HfTi7Si7Ge (Pm)

The starting structure is that of TiSi (Pmm2), with 1/8 of the Ti replaced by Hf and 1/8 of the Si replaced by Ge in one ordered arrangement.

VASP relaxed the cell in r2SCAN, with PBE PAW potentials (Si, Ti_sv, Ge_d, Hf_pv), a 500 eV cutoff, Gaussian smearing of 0.1 eV. That geometry also served for TPSS (VASP) and AM05 (VASP). A copy was also relaxed with the machine-learned potential PET-OMat-S.

Computing times, on virtual CPUs of a shared server
Method | k-points | One run
r2SCAN (VASP) | 5×9×3 | not given
r2SCAN (GPAW) | 5×9×3 | 5.9 min on 8 CPUs
AM05 (VASP) | 5×9×3 | not given
TPSS (VASP) | 5×9×3 | not given
PET-OMat-S | n/a | under 1 s on 1 CPU
One run is the wall time to compute the 16-atom cell from scratch, at fixed geometry with those k-points, plus any analysis of its bands, orbitals and charges, which differs between methods.

The density of states is a broadened average over interpolated bands, and can be 20% or more from the value at the Fermi level itself.

The crystal is monoclinic (Pm). Its primitive cell in extended XYZ format, in Å:
16
Lattice="0 6.5881 0.001 3.6625 0 0 0 0.0552 -10.0798" pbc="T T T"
Si 0 5.156 -2.237
Si 0 2.012 -3.355
Si 1.831 1.421 -9.754
Si 1.831 4.615 -0.759
Si 0 1.986 -8.34
Si 1.831 1.4 -4.794
Si 1.831 4.678 -5.789
Ti 0 2.791 -0.859
Ti 1.831 3.797 -3.393
Ti 0 6.166 -9.751
Ti 0 2.843 -5.921
Ti 1.831 3.792 -8.425
Ti 1.831 0.577 -7.195
Ti 0 6.137 -4.665
Ge 0 5.303 -7.32
Hf 1.831 0.496 -2.164

At 0 K, PET-OMat-S finds no imaginary vibration in a supercell of 64 atoms.

Property | Method and value
Formation energy (eV/atom) | r2SCAN gives −0.776, PET-OMat-S gives −0.744
Volume per atom (Å³) | r2SCAN gives 15.20, PET-OMat-S gives 15.40
Bulk modulus (GPa) | PET-OMat-S gives 143
Density of states within 0.4 eV of E_F (states/eV per atom) | r2SCAN gives 0.36, TPSS gives 0.40, AM05 gives 0.41

It has no band gap in r2SCAN, and the states at the Fermi level are mainly Ti d.